SnSi3C2Ge2 (Fmm2)

The starting structure is that of SiC (F-43m), with 1/4 of the Si replaced by Sn and 1/2 of the C replaced by Ge in one ordered arrangement.

We optimised the atoms and lattice with plane-wave r2SCAN in our DFT code, keeping the symmetry. For comparison we relaxed it with PBEsol (our DFT code) and the machine-learned potential MACE-MPA-0.

Computing times, on virtual CPUs of a shared Intel Xeon server
Method | k-points | One run
r2SCAN (our DFT code) | 9×9×9 | 2.6 min on 2 CPUs
r2SCAN (VASP) | 9×9×9 | not given
PBEsol (our DFT code) | 9×9×9 | 92 s on 2 CPUs
HSE06 (our DFT code) | 9×9×9 | 5.9 min on 8 CPUs
MACE-MPA-0 | n/a | under 1 s on 1 CPU
One run is the wall time to compute the 8-atom cell from scratch, at fixed geometry with those k-points, plus any analysis of its bands, orbitals and charges, which differs between methods.

The formation energy's elemental references include diamond-cubic C. The density of states is a broadened average over interpolated bands, and can be 20% or more from the value at the Fermi level itself.

data_SnSi3C2Ge2
_symmetry_space_group_name_H-M 'Fmm2'
_symmetry_Int_Tables_number 42
_cell_length_a 6.433
_cell_length_b 7.68
_cell_length_c 10.622
_cell_angle_alpha 90
_cell_angle_beta 90
_cell_angle_gamma 90
loop_
_atom_site_label
_atom_site_fract_x
_atom_site_fract_y
_atom_site_fract_z
C1 0 0.2847 0.4936
Si1 0 0 0.0804
Si2 0.25 0.25 0.4005
Ge1 0.2142 0 0.2707
Sn1 0 0 0.59

Property | r2SCAN | PBEsol | MACE-MPA-0
Formation energy (eV/atom) | 0.348 | 0.315 | 0.240
Volume per atom (Å³) | 16.40 | 16.31 | 16.65
Bulk modulus (GPa) | n/a | 100 | 93
Density of states at E_F (states/eV per atom) | 0.24 | 0.26 | n/a
Highest phonon at Γ (cm⁻¹) | n/a | 761 | 603

It has no band gap in r2SCAN. It has none in HSE06 either.

At 0 K, PBEsol finds no imaginary vibration at the zone centre, though MACE-MPA-0 finds it unstable, with imaginary vibration in a supercell of 64 atoms (down to 31i cm⁻¹). In r2SCAN it is unstable against its elements.